Relaxed structures: VCuO4

A uniaxial stress strained VCuO4 along [001]. Positive strain is tensile. Indices refer to the conventional cell of the ordered crystal (Imma). The atoms and the rest of the lattice relaxed, so that the only stress is the imposed one.

VCuO4 (Imma), relaxed in r2SCAN (VASP):
{"group": "Imma", "cell": {"a": 5.613, "b": 6.131, "c": 7.534}, "sites": [["Cu", "4c", 0.25, 0.25, 0.25], ["O", "8h", 0, 0.0567, 0.2672], ["O", "8i", 0.2411, 0.25, 0.9183], ["V", "4e", 0, 0.25, 0.7875]]}

VCuO4 (Imma), relaxed in PBE (VASP):
{"group": "Imma", "cell": {"a": 5.672, "b": 6.177, "c": 8.112}, "sites": [["Cu", "4c", 0.25, 0.25, 0.25], ["O", "8h", 0, 0.0568, 0.2709], ["O", "8i", 0.2388, 0.25, 0.9085], ["V", "4e", 0, 0.25, 0.7871]]}

VCuO4 (Imma), relaxed in LDA (SIESTA):
{"group": "Imma", "cell": {"a": 5.611, "b": 6.075, "c": 7.062}, "sites": [["Cu", "4c", 0.25, 0.25, 0.25], ["O", "8h", 0, 0.0537, 0.2703], ["O", "8i", 0.2418, 0.25, 0.9264], ["V", "4e", 0, 0.25, 0.7857]]}

VCuO4 (Imma), +1% uniaxial strain along [001], relaxed in r2SCAN (VASP):
{"group": "Imma", "cell": {"a": 5.609, "b": 6.13, "c": 7.611}, "sites": [["Cu", "4c", 0.25, 0.25, 0.25], ["O", "8h", 0, 0.0569, 0.2672], ["O", "8i", 0.2412, 0.25, 0.9169], ["V", "4e", 0, 0.25, 0.7876]]}

VCuO4 (Imma), +1% uniaxial strain along [001], relaxed in PBE (VASP):
{"group": "Imma", "cell": {"a": 5.669, "b": 6.176, "c": 8.192}, "sites": [["Cu", "4c", 0.25, 0.25, 0.25], ["O", "8h", 0, 0.0569, 0.2708], ["O", "8i", 0.2389, 0.25, 0.9071], ["V", "4e", 0, 0.25, 0.787]]}

VCuO4 (Imma), +1% uniaxial strain along [001], relaxed in LDA (SIESTA):
{"group": "Imma", "cell": {"a": 5.601, "b": 6.069, "c": 7.137}, "sites": [["Cu", "4c", 0.25, 0.25, 0.25], ["O", "8h", 0, 0.054, 0.2715], ["O", "8i", 0.2419, 0.25, 0.9251], ["V", "4e", 0, 0.25, 0.786]]}

VCuO4 (Imma), +2% uniaxial strain along [001], relaxed in r2SCAN (VASP):
{"group": "Imma", "cell": {"a": 5.605, "b": 6.129, "c": 7.687}, "sites": [["Cu", "4c", 0.25, 0.25, 0.25], ["O", "8h", 0, 0.0569, 0.2673], ["O", "8i", 0.2413, 0.25, 0.9155], ["V", "4e", 0, 0.25, 0.7875]]}

VCuO4 (Imma), +2% uniaxial strain along [001], relaxed in PBE (VASP):
{"group": "Imma", "cell": {"a": 5.667, "b": 6.176, "c": 8.273}, "sites": [["Cu", "4c", 0.25, 0.25, 0.25], ["O", "8h", 0, 0.057, 0.2707], ["O", "8i", 0.239, 0.25, 0.9056], ["V", "4e", 0, 0.25, 0.7867]]}

VCuO4 (Imma), +2% uniaxial strain along [001], relaxed in LDA (SIESTA):
{"group": "Imma", "cell": {"a": 5.592, "b": 6.065, "c": 7.208}, "sites": [["Cu", "4c", 0.25, 0.25, 0.25], ["O", "8h", 0, 0.0543, 0.2722], ["O", "8i", 0.2419, 0.25, 0.9238], ["V", "4e", 0, 0.25, 0.7862]]}

VCuO4 (Imma), +3% uniaxial strain along [001], relaxed in r2SCAN (VASP):
{"group": "Imma", "cell": {"a": 5.602, "b": 6.128, "c": 7.762}, "sites": [["Cu", "4c", 0.25, 0.25, 0.25], ["O", "8h", 0, 0.057, 0.2673], ["O", "8i", 0.2414, 0.25, 0.9141], ["V", "4e", 0, 0.25, 0.7875]]}

VCuO4 (Imma), +3% uniaxial strain along [001], relaxed in PBE (VASP):
{"group": "Imma", "cell": {"a": 5.665, "b": 6.176, "c": 8.354}, "sites": [["Cu", "4c", 0.25, 0.25, 0.25], ["O", "8h", 0, 0.0571, 0.2708], ["O", "8i", 0.239, 0.25, 0.9041], ["V", "4e", 0, 0.25, 0.7865]]}

VCuO4 (Imma), +3% uniaxial strain along [001], relaxed in LDA (SIESTA):
{"group": "Imma", "cell": {"a": 5.585, "b": 6.059, "c": 7.279}, "sites": [["Cu", "4c", 0.25, 0.25, 0.25], ["O", "8h", 0, 0.0544, 0.273], ["O", "8i", 0.242, 0.25, 0.9225], ["V", "4e", 0, 0.25, 0.7865]]}

VCuO4 (Imma), +3% uniaxial strain along [001], other dimensions held, relaxed in r2SCAN (VASP):
{"group": "Imma", "cell": {"a": 5.613, "b": 6.131, "c": 7.762}, "sites": [["Cu", "4c", 0.25, 0.25, 0.25], ["O", "8h", 0, 0.0572, 0.2673], ["O", "8i", 0.241, 0.25, 0.9139], ["V", "4e", 0, 0.25, 0.7874]]}

VCuO4 (Imma), +3% uniaxial strain along [001], other dimensions held, relaxed in PBE (VASP):
{"group": "Imma", "cell": {"a": 5.672, "b": 6.177, "c": 8.354}, "sites": [["Cu", "4c", 0.25, 0.25, 0.25], ["O", "8h", 0, 0.0571, 0.2707], ["O", "8i", 0.2388, 0.25, 0.9041], ["V", "4e", 0, 0.25, 0.7865]]}

VCuO4 (Imma), +3% uniaxial strain along [001], other dimensions held, relaxed in LDA (SIESTA):
{"group": "Imma", "cell": {"a": 5.61, "b": 6.074, "c": 7.279}, "sites": [["Cu", "4c", 0.25, 0.25, 0.25], ["O", "8h", 0, 0.0547, 0.2715], ["O", "8i", 0.2415, 0.25, 0.9221], ["V", "4e", 0, 0.25, 0.7864]]}
